Computed properties of La2ZrN2Se2 (I4/mmm)

The starting structure is a calculated one from the Alexandria database (agm004542102).

HSE06: hybrid DFT (VASP), gave the structure
r2SCAN: meta-GGA DFT (VASP), relaxed for itself
RPA@r2SCAN: random-phase approximation (VASP), at the HSE06 geometry

Computing times, on virtual CPUs of a shared Intel Xeon server
Method | k-points | One run
HSE06 (VASP) | 4×4×4 | 8.8 min on 16 CPUs
r2SCAN (VASP) | 6×6×6 | 3.1 min on 2 CPUs
MGGAC (VASP) | 6×6×6 | 3.5 min on 1 CPU
HSE12 (VASP) | 3×3×3 | 4 min on 4 CPUs
RPA@r2SCAN (VASP) | n/a | 2.8 h on 16 CPUs
One run is the wall time to compute the 7-atom cell from scratch, at fixed geometry with those k-points, plus any analysis of its bands, orbitals and charges, which differs between methods. Semilocal runs correct the energies, forces and stresses of HSE06 (VASP) for a coarse k-mesh, and a single run's time leaves them out. The RPA's time for a cell covers about twenty starts of its program, on the primitive cell and several k-meshes, which count as one run.

A machine-learned potential finds that this structure, once disturbed, distorts and gains at least 36 meV per atom. The RPA's numerical error is about 5 meV per atom in a crystal with a clear gap and 15 in one without, or at times three times that, so it doesn't resolve smaller differences. The HSE06 k-mesh is coarse, which can put its gap about 0.05 eV off.

The crystal is tetragonal, I4/mmm (No. 139), with a = 4.280 Å, c = 15.361 Å. Its sites are N 4c (0, 1/2, 0); Se 4e (0, 0, 0.1787); Zr 2a (0, 0, 0); La 4e (0, 0, 0.3865).

Band gap (eV): HSE06 gives 1.56, r2SCAN gives 0.99
Formation energy (eV/atom): HSE06 gives −1.990, r2SCAN gives −2.085, RPA@r2SCAN gives −1.911
Volume per atom (Å³): HSE06 gives 20.10, r2SCAN gives 20.34
Harmonic-mean hole mass (m_e): r2SCAN gives 0.36

In HSE06 the gap is direct; the valence edge is mainly N p and Se p; the conduction edge is mainly Zr d and La d. PBEsol in the program VASP disagrees on the band gap, giving 0.44 eV. Local-orbital PBEsol in the program PySCF disagrees on the band gap, giving 0.46 eV.

At 0 K, PBEsol in the program VASP finds it unstable, with imaginary vibration at the zone centre (down to 253i cm⁻¹).